Crystal record: Ag3Cu5 (P2/m)

The starting structure is that of Cu (Fm-3m), with 3/8 of the Cu replaced by Ag in one ordered arrangement.

Method
r2SCAN: meta-GGA DFT (VASP), gave the structure
PET-OMAD-S: machine-learned potential, relaxed for itself
HSE06: hybrid DFT (VASP), at the r2SCAN geometry
HSE03: hybrid DFT (VASP), at the r2SCAN geometry

Computing times, on virtual CPUs of a shared AMD EPYC server
Method | k-points | One run
r2SCAN (VASP) | 7×13×5 | 4.1 min on 8 CPUs
OFR2 (VASP) | 7×13×5 | 3.7 min on 6 CPUs
MS2 (VASP) | 7×13×5 | 9.2 min on 8 CPUs
HSE06 (VASP) | 6×12×6 | 3.4 h on 16 CPUs
HSE03 (VASP) | 6×12×6 | 3.6 h on 16 CPUs
PET-OMAD-S | n/a | under 1 s on 1 CPU
One run is the wall time to compute the 8-atom cell from scratch, at fixed geometry with those k-points, plus any analysis of its bands, orbitals and charges, which differs between methods. HSE06 (VASP) takes its exact exchange from every second k-point along each axis. HSE03 (VASP) takes its exact exchange from every second k-point along each axis.

HSE06 tends to make a metal's bands too wide and its moments too large, so a GGA is often nearer to measurement. HSE03 tends to make a metal's bands too wide and its moments too large, so a GGA is often nearer to measurement. HSE03 is the screened hybrid HSE with about the range that was first printed for it, which is shorter than HSE06's. The density of states is a broadened average over interpolated bands, and can be 20% or more from the value at the Fermi level itself. The k-mesh alone can make changes of about 3% in the density of states, so its trend here is hardly resolved.

Properties
Property | Method and value
Formation energy (eV/atom) | r2SCAN gives 0.125, PET-OMAD-S gives 0.107
Bulk modulus (GPa) | PET-OMAD-S gives 138
Density of states within 0.4 eV of E_F (states/eV per atom) | r2SCAN gives 0.28, HSE06 gives 0.22, HSE03 gives 0.24

Stability
At 0 K, PBEsol in the program VASP finds no imaginary vibration at the zone centre. In r2SCAN it is unstable against its elements.

Structure
The crystal is monoclinic (P2/m). Its primitive cell in JSON:
{"lattice_angstrom": [[5.4322, 0.0, -0.0448], [0.0, 2.7321, 0.0], [-0.0652, 0.0, 7.4449]], "species": ["Cu", "Cu", "Cu", "Cu", "Cu", "Ag", "Ag", "Ag"], "fractional": [[0.7505, 0.0, 0.7664], [0.5, 0.5, 0.0], [0.2495, 0.0, 0.2336], [0.0, 0.5, 0.5], [0.0, 0.5, 0.0], [0.7615, 0.0, 0.2402], [0.5, 0.5, 0.5], [0.2385, 0.0, 0.7598]]}